Relaxed structures: InGaAlAs3

In InGaAlAs3, every As atom was replaced by N or Sb. Each began in the structure of InGaAlAs3, and the atoms and the lattice relaxed within its symmetry.

InGaAlAs3 (P3m1), relaxed in r2SCAN (our DFT code):
{"group": "P3m1", "cell": {"a": 4.109, "c": 10.11}, "sites": [["Al", "1a", 0, 0, 0.66], ["As", "1a", 0, 0, 0.9016], ["As", "1b", "1/3", "2/3", 0.2624], ["As", "1c", "2/3", "1/3", 0.5839], ["Ga", "1c", "2/3", "1/3", 0.3403], ["In", "1b", "1/3", "2/3", 0.0018]]}

InGaAlAs3 (P3m1), relaxed in N12 (VASP):
{"group": "P3m1", "cell": {"a": 4.087, "c": 10.046}, "sites": [["Al", "1a", 0, 0, 0.6604], ["As", "1a", 0, 0, 0.9016], ["As", "1b", "1/3", "2/3", 0.262], ["As", "1c", "2/3", "1/3", 0.5847], ["Ga", "1c", "2/3", "1/3", 0.3401], ["In", "1b", "1/3", "2/3", 0.0012]]}

InGaAlN3 (P3m1), relaxed in r2SCAN (our DFT code):
{"group": "P3m1", "cell": {"a": 3.259, "c": 8.089}, "sites": [["Al", "1a", 0, 0, 0.6591], ["Ga", "1c", "2/3", "1/3", 0.3465], ["In", "1b", "1/3", "2/3", 0.0003], ["N", "1a", 0, 0, 0.8884], ["N", "1b", "1/3", "2/3", 0.2678], ["N", "1c", "2/3", "1/3", 0.5879]]}

InGaAlN3 (P3m1), relaxed in N12 (VASP):
{"group": "P3m1", "cell": {"a": 3.239, "c": 8.04}, "sites": [["Al", "1a", 0, 0, 0.6594], ["Ga", "1c", "2/3", "1/3", 0.3463], ["In", "1b", "1/3", "2/3", 0.9999], ["N", "1a", 0, 0, 0.8882], ["N", "1b", "1/3", "2/3", 0.2677], ["N", "1c", "2/3", "1/3", 0.5885]]}

InGaAlSb3 (P3m1), relaxed in r2SCAN (our DFT code):
{"group": "P3m1", "cell": {"a": 4.443, "c": 10.919}, "sites": [["Al", "1a", 0, 0, 0.6606], ["Ga", "1c", "2/3", "1/3", 0.3387], ["In", "1b", "1/3", "2/3", 0.0022], ["Sb", "1a", 0, 0, 0.9046], ["Sb", "1b", "1/3", "2/3", 0.2611], ["Sb", "1c", "2/3", "1/3", 0.5829]]}

InGaAlSb3 (P3m1), relaxed in LDA (VASP):
{"group": "P3m1", "cell": {"a": 4.394, "c": 10.79}, "sites": [["Al", "1a", 0, 0, 0.6605], ["Ga", "1c", "2/3", "1/3", 0.3377], ["In", "1b", "1/3", "2/3", 0.003], ["Sb", "1a", 0, 0, 0.9056], ["Sb", "1b", "1/3", "2/3", 0.2611], ["Sb", "1c", "2/3", "1/3", 0.582]]}

InGaAlSb3 (P3m1), relaxed in N12 (VASP):
{"group": "P3m1", "cell": {"a": 4.421, "c": 10.859}, "sites": [["Al", "1a", 0, 0, 0.6607], ["Ga", "1c", "2/3", "1/3", 0.3387], ["In", "1b", "1/3", "2/3", 0.0018], ["Sb", "1a", 0, 0, 0.904], ["Sb", "1b", "1/3", "2/3", 0.261], ["Sb", "1c", "2/3", "1/3", 0.5838]]}
